Relaxed structures: YAlO3

The amount of H in YAlO3 was varied, by putting it in place of one O atom (5-fold site) in cells of 40 and 20 atoms. In each cell the atoms and the lattice relaxed.

H substituting for O (5-fold site) in YAlO3 (Pnma), 4.17% H, spin-polarized, relaxed in HSE06:
40
Lattice="-5.2825 -0.0207 -5.2198 5.2993 -0.04 -5.2375 0.0049 -7.3142 5.1851" pbc="T T T"
Y -0.298 -1.851 -7.739
O 1.099 -3.382 -6.822
O 1.115 -0.371 -6.765
O -1.603 -3.374 -6.357
O -1.537 -0.348 -6.324
O 3.737 -0.345 -6.303
O -0.116 -5.546 -5.717
Al 0.01 -3.717 -5.281
Y 2.39 -1.885 -5.341
Y -2.898 -1.826 -5.222
Al 5.273 -0.055 -5.235
O 0.128 -1.879 -4.837
O 1.623 -4.047 -4.297
O -1.105 -4.045 -3.775
O -1.117 -7.055 -3.743
O 2.672 -1.891 -3.067
O -2.468 -1.853 -3.034
Y 0.287 -5.551 -2.749
Al -2.626 -3.684 -2.652
Al 2.686 -3.733 -2.737
Y -0.155 -1.973 -2.573
Al -2.61 -0.02 -2.609
Al 2.626 -0.028 -2.625
O -2.756 -5.515 -2.208
O 2.517 -5.508 -2.211
O 1.093 -0.349 -1.517
H 1.13 -3.149 -1.248
O -1.478 -3.351 -1.12
O -0.052 -5.468 -0.505
Al 0.031 -7.334 -0.042
Y -2.338 -5.536 -0.011
Y 2.91 -5.515 0.011
Al -0.011 -3.639 0.066
O 0.078 -1.814 0.527
O -3.724 -7.015 1.042
O 1.559 -3.987 1.049
O 1.539 -7.013 1.051
O -1.094 -6.976 1.458
O -1.084 -4.012 1.516
Y 0.281 -5.526 2.538

H substituting for O (5-fold site) in YAlO3 (Pnma), 4.17% H, spin-polarized, relaxed in PBEsol:
40
Lattice="-5.2856 -0.0195 -5.2002 5.3039 -0.0354 -5.2192 0.0019 -7.3276 5.1705" pbc="T T T"
Y -0.296 -1.848 -7.704
O 1.101 -3.379 -6.789
O 1.114 -0.365 -6.738
O -1.601 -3.37 -6.317
O -1.536 -0.342 -6.294
O 3.742 -0.347 -6.274
O -0.113 -5.544 -5.69
Y 2.388 -1.877 -5.313
Al 0.008 -3.711 -5.248
Y -2.912 -1.823 -5.216
Al 5.283 -0.044 -5.212
O 0.136 -1.873 -4.808
O 1.611 -4.047 -4.24
O -1.111 -7.056 -3.718
O -1.099 -4.048 -3.741
O 2.678 -1.884 -3.047
O -2.479 -1.849 -3.022
Y 0.288 -5.558 -2.73
Al 2.689 -3.73 -2.702
Al -2.627 -3.68 -2.636
Y -0.179 -1.936 -2.552
Al -2.616 -0.015 -2.595
Al 2.632 -0.02 -2.607
O -2.755 -5.515 -2.189
O 2.519 -5.514 -2.184
H 1.11 -3.37 -1.506
O 1.095 -0.336 -1.508
O -1.487 -3.343 -1.107
O -0.066 -5.475 -0.5
Al 0.024 -7.342 -0.034
Y -2.343 -5.536 0.007
Y 2.921 -5.521 0.027
Al -0.012 -3.643 0.056
O 0.082 -1.818 0.524
O -3.729 -7.014 1.047
O 1.565 -3.989 1.03
O 1.543 -7.013 1.053
O -1.089 -6.984 1.474
O -1.085 -4.018 1.519
Y 0.288 -5.525 2.533

H substituting for O (5-fold site) in YAlO3 (Pnma), 4.17% H, spin-polarized, relaxed in r2SCAN:
40
Lattice="-5.2827 -0.0184 -5.2355 5.2949 -0.0373 -5.2485 0.0069 -7.3306 5.2019" pbc="T T T"
Y -0.286 -1.852 -7.767
O 1.104 -3.39 -6.828
O 1.118 -0.364 -6.774
O -1.594 -3.383 -6.38
O -1.531 -0.34 -6.35
O 3.739 -0.334 -6.326
O -0.108 -5.552 -5.72
Al 0.006 -3.719 -5.293
Y 2.398 -1.882 -5.349
Y -2.883 -1.829 -5.235
Al 5.272 -0.052 -5.248
O 0.115 -1.878 -4.855
O 1.609 -4.042 -4.288
O -1.126 -7.078 -3.759
O -1.117 -4.044 -3.793
O 2.657 -1.895 -3.061
O -2.477 -1.854 -3.033
Y 0.267 -5.557 -2.747
Al -2.626 -3.688 -2.658
Al 2.685 -3.737 -2.735
Y -0.142 -1.977 -2.582
Al -2.613 -0.018 -2.617
Al 2.624 -0.028 -2.628
O -2.746 -5.525 -2.222
O 2.514 -5.512 -2.215
O 1.099 -0.339 -1.513
H 1.149 -3.172 -1.256
O -1.471 -3.362 -1.127
O -0.047 -5.479 -0.495
Al 0.027 -7.348 -0.039
Y -2.354 -5.544 -0.011
Y 2.899 -5.529 0.015
Al -0.009 -3.651 0.065
O 0.073 -1.823 0.51
O -3.731 -7.034 1.055
O 1.531 -7.034 1.065
O 1.551 -3.992 1.062
O -1.104 -6.99 1.457
O -1.089 -4.013 1.516
Y 0.272 -5.538 2.551

H substituting for O (5-fold site) in YAlO3 (Pnma), 8.33% H, spin-polarized, relaxed in HSE06:
20
Lattice="-0.0459 0.0742 5.2608 5.2613 -0.0281 -0.047 -0.0389 7.3733 0.1054" pbc="T T T"
Al 5.253 -0.011 0.004
Y 2.889 1.825 0.029
Al 5.208 3.723 0.103
O 0.033 5.578 0.648
O 1.589 3.397 0.986
O 1.517 0.357 1.123
O 4.126 0.348 1.508
O 4.154 3.338 1.565
O 2.634 5.532 2.32
Y 0.241 1.822 2.622
Al 2.632 3.682 2.573
Al 2.581 7.395 2.731
Y 4.989 5.523 2.832
O 2.486 1.887 3.075
H 0.991 3.799 3.335
O 1.031 7.131 3.871
O 3.646 4.067 4.196
O 3.668 7.122 4.249
O 5.119 1.944 4.796
Y 2.285 5.634 5.318

H substituting for O (5-fold site) in YAlO3 (Pnma), 8.33% H, spin-polarized, relaxed in PBEsol:
20
Lattice="-0.0338 0.0675 5.2498 5.2664 -0.0236 -0.0348 -0.0326 7.3673 0.0959" pbc="T T T"
Al 5.263 -0.008 0.004
Y 2.901 1.825 0.039
Al 5.223 3.715 0.09
O 0.052 5.565 0.622
O 1.588 3.385 0.997
O 1.525 0.358 1.118
O 4.139 0.346 1.513
O 4.16 3.332 1.557
O 2.646 5.526 2.309
Y 0.253 1.826 2.602
Al 2.641 3.68 2.578
Al 2.593 7.388 2.723
Y 4.995 5.524 2.815
O 2.492 1.887 3.082
H 0.987 3.824 3.414
O 1.048 7.11 3.85
O 3.662 4.066 4.187
O 3.685 7.111 4.238
O 5.137 1.935 4.785
Y 2.311 5.627 5.305

H substituting for O (5-fold site) in YAlO3 (Pnma), 8.33% H, spin-polarized, relaxed in r2SCAN:
20
Lattice="-0.0449 0.072 5.2711 5.2576 -0.029 -0.0461 -0.0401 7.3939 0.1023" pbc="T T T"
Al 5.249 -0.012 0.003
Y 2.874 1.827 0.027
Al 5.203 3.73 0.099
Y 2.342 5.576 0.056
O 0.023 5.591 0.631
O 1.581 3.41 0.993
O 1.508 0.35 1.133
O 4.117 0.339 1.503
O 4.146 3.354 1.562
O 2.619 5.545 2.335
Y 0.229 1.827 2.63
Al 2.628 3.692 2.579
Al 2.578 7.414 2.734
Y 4.999 5.538 2.832
O 2.494 1.892 3.071
H 0.996 3.801 3.355
O 1.038 7.159 3.883
O 3.652 4.069 4.197
O 3.673 7.147 4.245
O 5.124 1.946 4.815
